Relaxed structures: NaLiAg2In4S8

Biaxial strain was applied to NaLiAg2In4S8 in the (001) plane. Positive strain is tensile. Indices refer to the conventional cell of the ordered crystal (C2). On the tetragonal axes of the simpler crystal in which Na and Li aren't told apart, (001) is of the type {110}. The atoms and the rest of the lattice relaxed, so that the only stress is the imposed one.

NaLiAg2In4S8 (C2), +1.5% biaxial strain in the (001) plane, relaxed in PBEsol:
{"group": "C2", "cell": {"a": 8.436, "b": 11.34, "c": 8.193, "beta": 90.26}, "sites": [["Ag", "4c", 0.2394, 0.7521, 0.2557], ["In", "2a", 0, 0.0022, 0], ["In", "2b", 0, 0.4987, 0.5], ["In", "4c", 0.2481, 0.2513, 0.2561], ["Li", "2b", 0, 0.0019, 0.5], ["Na", "2a", 0, 0.5033, 0], ["S", "4c", 0.0006, 0.366, 0.7372], ["S", "4c", 0.0083, 0.8771, 0.7491], ["S", "4c", 0.2358, 0.132, 0.0034], ["S", "4c", 0.2465, 0.6185, 0.5028]]}

NaLiAg2In4S8 (C2), +3% biaxial strain in the (001) plane, relaxed in PBEsol:
{"group": "C2", "cell": {"a": 8.561, "b": 11.508, "c": 8.076, "beta": 90.45}, "sites": [["Ag", "4c", 0.2407, 0.7542, 0.2559], ["In", "2a", 0, 0.0022, 0], ["In", "2b", 0, 0.4993, 0.5], ["In", "4c", 0.2474, 0.2523, 0.2561], ["Li", "2b", 0, 0.002, 0.5], ["Na", "2a", 0, 0.508, 0], ["S", "4c", 0.0005, 0.3651, 0.2616], ["S", "4c", 0.0088, 0.8745, 0.749], ["S", "4c", 0.2332, 0.1306, 0.0029], ["S", "4c", 0.2443, 0.6176, 0.5027]]}

NaLiAg2In4S8 (C2), +4.5% biaxial strain in the (001) plane, relaxed in PBEsol:
{"group": "C2", "cell": {"a": 8.685, "b": 11.676, "c": 7.971, "beta": 90.58}, "sites": [["Ag", "4c", 0.2418, 0.256, 0.756], ["In", "2a", 0, 0.9997, 0], ["In", "2b", 0, 0.5024, 0.5], ["In", "4c", 0.247, 0.7531, 0.7561], ["Li", "2a", 0, 0.5015, 0], ["Na", "2b", 0, 0.0116, 0.5], ["S", "4c", 0.0018, 0.8644, 0.7606], ["S", "4c", 0.0094, 0.3724, 0.2493], ["S", "4c", 0.2309, 0.6295, 0.5026], ["S", "4c", 0.2419, 0.117, 0.0026]]}

NaLiAg2In4S8 (C2), +4.5% biaxial strain in the (001) plane, other dimensions held, relaxed in PBEsol:
{"group": "C2", "cell": {"a": 8.685, "b": 11.676, "c": 8.32, "beta": 90.03}, "sites": [["Ag", "4c", 0.2439, 0.2516, 0.7544], ["In", "2a", 0, 0.9995, 0], ["In", "2b", 0, 0.5027, 0.5], ["In", "4c", 0.2486, 0.752, 0.755], ["Li", "2a", 0, 0.4995, 0], ["Na", "2b", 0, 0.0047, 0.5], ["S", "4c", 0.0037, 0.8657, 0.7664], ["S", "4c", 0.0087, 0.3739, 0.2552], ["S", "4c", 0.231, 0.6323, 0.505], ["S", "4c", 0.2399, 0.1214, 0.0045]]}
